Ta3RuCd2 (P4/mmm)

Ta3RuCd2 was derived from Ti3RuZn2 (P4/mmm) by replacing Zn by Cd, then replacing Ti by Ta.

r2SCAN: meta-GGA DFT (our DFT code), gave the structure
HSE06: hybrid DFT (VASP), at the r2SCAN geometry
PBEsol: plane-wave DFT (our DFT code), relaxed for itself
PBEsol+SOC: plane-wave DFT (VASP), at the r2SCAN geometry

Computing times, on virtual CPUs of a shared AMD EPYC server
Method | k-points | One run
r2SCAN (our DFT code) | 12×12×4 | 48 s on 1 CPU
r2SCAN (VASP) | 12×12×4 | not given
PBEsol (our DFT code) | 12×12×4 | 33 s on 1 CPU
PBEsol+SOC (VASP) | 12×12×4 | not given
r2SCAN+D3(BJ) (our DFT code) | 12×12×4 | 25 s on 1 CPU
r2SCAN-L (VASP) | 12×12×4 | not given
HSE06 (VASP) | 10×10×4 | not given
One run is the wall time to compute the 6-atom cell from scratch, at fixed geometry with those k-points, plus any analysis of its bands, orbitals and charges, which differs between methods. HSE06 (VASP) takes its exact exchange from every second k-point along each axis.

The cell's proportions changed by 23% as it relaxed. HSE06 tends to make a metal's bands too wide and its moments too large, so a GGA is often nearer to measurement. The density of states is a broadened average over interpolated bands, and can be 20% or more from the value at the Fermi level itself.

Property | Method and value
Formation energy (eV/atom) | r2SCAN gives 0.116, PBEsol gives 0.111
Volume per atom (Å³) | r2SCAN gives 17.86, PBEsol gives 17.49
Bulk modulus (GPa) | PBEsol gives 164
Density of states at E_F (states/eV per atom) | r2SCAN gives 0.80, HSE06 gives 0.53, PBEsol gives 0.84, PBEsol+SOC gives 0.88
Shear modulus (GPa) | PBEsol gives 62
Debye temperature from elasticity (K) | PBEsol gives 274
Highest phonon at Γ (cm⁻¹) | r2SCAN gives 172, PBEsol gives 171

It has no band gap in r2SCAN, and the states at the Fermi level are mainly Ta d. It has none in HSE06 either. The hybrid HSE06 in our DFT code has no result, as its electronic state failed the program's own checks.

At 0 K, r2SCAN finds no imaginary vibration at the zone centre. In r2SCAN it is unstable against its elements.

Tetragonal, P4/mmm (No. 123), with a = 2.908 Å, c = 12.674 Å
Ta 1a (0, 0, 0), 2g (0, 0, 0.3614)
Cd 2h (1/2, 1/2, 0.1773)
Ru 1d (1/2, 1/2, 1/2)